Computed properties of Cd2Sn3O8 (C2/m)

This crystal was built from Zn2Sn3O8 (C2/m) by replacing Zn by Cd.

Structure relaxed by PBEsol in the program VASP. Also run on that structure: the hybrid HSE06@PBE (GPAW). Relaxed separately: the machine-learned potential MACE-MPA-0.

Computing times, on virtual CPUs of a shared server
Method | k-points | One run
PBEsol (VASP) | 5×5×5 | not given
HSE06@PBE (GPAW) | 3×3×3 | 5.3 min on 4 CPUs
MACE-MPA-0 | n/a | under 1 s on 1 CPU
One run is the wall time to compute the 13-atom cell from scratch, at fixed geometry with those k-points, plus any analysis of its bands, orbitals and charges, which differs between methods.

Monoclinic, C2/m (No. 12), with a = 10.836 Å, b = 6.320 Å, c = 5.415 Å, β = 106.1°
O 4i (0.3934, 0, 0.584), 4i (0.1009, 0, 0.389), 8j (0.3866, 0.278, 0.120)
Cd 4i (0.7121, 0, 0.125)
Sn 2a (0, 0, 0), 4h (0, 0.258, 1/2)

Cd has 5 O at 2.19 to 2.36 Å; Sn has 6 O at 2.04 to 2.14 Å.

Property | Method and value
Band gap (eV) | PBEsol gives 1.15, HSE06@PBE gives 2.75
Formation energy (eV/atom) | PBEsol gives −1.549, MACE-MPA-0 gives −1.629
Volume per atom (Å³) | PBEsol gives 13.70, MACE-MPA-0 gives 14.19
Bulk modulus (GPa) | MACE-MPA-0 gives 105
Harmonic-mean electron mass (m_e) | PBEsol gives 0.209

In PBEsol the gap is direct; the valence edge is mainly O p; the conduction edge is mainly Sn s, O s and Cd s.

At 0 K, MACE-MPA-0 finds no imaginary vibration in a supercell of 26 atoms.